Relaxed structures: Ni2In3

One point defect at a time was put into Ni2In3: Ni vacancy; In vacancy (11-fold site); In vacancy (6-fold site). The perfect cell has 30 atoms. Its lattice was held, and the atoms relaxed.

A neutral Ni vacancy in Ni2In3 (P-3m1), 30-atom cell, relaxed in PBEsol (VASP):
{"group": "P31m", "cell": {"a": 7.537, "c": 10.57}, "sites": [["In", "1a", 0, 0, 0.1794], ["In", "1a", 0, 0, 0.6691], ["In", "2b", "1/3", "2/3", 0.1767], ["In", "2b", "1/3", "2/3", 0.6776], ["In", "3c", 0, 0.3306, 0.8226], ["In", "3c", 0, 0.3351, 0.3238], ["In", "3c", 0, 0.6669, 0.9997], ["In", "3c", 0, 0.6766, 0.5001], ["Ni", "1a", 0, 0, 0.9281], ["Ni", "2b", "1/3", "2/3", 0.4303], ["Ni", "2b", "1/3", "2/3", 0.9295], ["Ni", "3c", 0, 0.3328, 0.0715], ["Ni", "3c", 0, 0.3385, 0.5709]]}
